Crystal record: Sm3Ni6Ga2 (Im-3m)

The starting structure is Materials Project mp-504614.

Method
VASP relaxed the atoms and the lattice in PBE, with PBE PAW potentials (Ni_pv, Ga_d, Sm_3), a 520 eV cutoff, Gaussian smearing of 0.1 eV and 4×4×4 k-points along the computed cell's own vectors. The spins are collinear and spin–orbit coupling is left out, so no moment has an orbital part. An atom's moment is the part within a sphere round it, so the atoms' moments needn't add up to the cell's.

Computing times, on virtual CPUs of a shared Intel Xeon server
Method | k-points | Work | Runs | Total CPU time
PBE (VASP) | 4×4×4 | 1 cell of 22 atoms, relaxed | 4 | 6.1 h
A total includes any relaxation, mostly from another method's geometry, and further runs for band edges, spin states, other properties or references, whose cells and meshes can differ.

The 4f electrons of Sm are frozen in the core, as in Sm³⁺, so no computed moment includes theirs. By Hund's rules the free ion has 0.71 μB, from spin and orbit together, and a crystal's field can lower that. The PBE formation energy is against the pure elements, each relaxed by the same method, and has no fitted corrections. In a test on known compounds, such values lay typically 0.05 eV per atom from measured enthalpies, and over 0.18 in one case of ten. It doesn't show whether the crystal is stable against other compounds.

Results
Net spin moment of the 22-atom cell, without the 4f electrons of Sm: PBE gives 0.00 μB
Formation energy: PBE gives −0.494 eV/atom
Volume: PBE gives 16.46 Å³ per atom

In PBE the state given has no atom with a moment of 0.1 μB or more, and no gap or one of under 0.1 eV. Its spins started with sizes of 1.5 μB on Ni. The crystal was first relaxed from a start with parallel spins, and two other patterns of signs were then tried at that geometry. Both ended with much the same moments as the first. An order that wasn't tried may lie lower. The relaxation kept the symmetry of the atoms and their starting spins. Any distortions of under 0.02 Å were then averaged out.

Structure
The crystal is cubic (Im-3m). Its 22-atom cell in fractional coordinates:
a, b, c = 7.777, 7.777, 7.777 Å; α, β, γ = 109.47°, 109.47°, 109.47°
Ni 0.6638 0.6638 0.3276
Ni 0 0.3362 0.6638
Ni 0.3276 0.6638 0.6638
Ni 0.6638 0.3276 0.6638
Ni 0.3362 0 0.6638
Ni 0.6638 0.3362 0
Ni 0.3362 0.6638 0
Ni 0.3362 0.6724 0.3362
Ni 0 0.6638 0.3362
Ni 0.6638 0 0.3362
Ni 0.6724 0.3362 0.3362
Ni 0.3362 0.3362 0.6724
Ga 0.5 0.5 0.5
Ga 0 0 0.5
Ga 0.5 0 0
Ga 0 0.5 0
Sm 0.2902 0.2902 0
Sm 0 0.2902 0.2902
Sm 0 0.7098 0.7098
Sm 0.7098 0 0.7098
Sm 0.2902 0 0.2902
Sm 0.7098 0.7098 0

Spin moments in μB, without the 4f electrons of Sm, in the same order of atoms:
PBE: 0.00 0.00 0.00 0.00 0.00 0.00 0.00 0.00 0.00 0.00 0.00 0.00 0.00 0.00 0.00 0.00 0.00 0.00 0.00 0.00 0.00 0.00

Experiment
The measured lattice constant a is 8.978 Å (quoted by Yarmolyuk et al., 1978; the middle of 3 reports), while PBE gives 8.980 Å.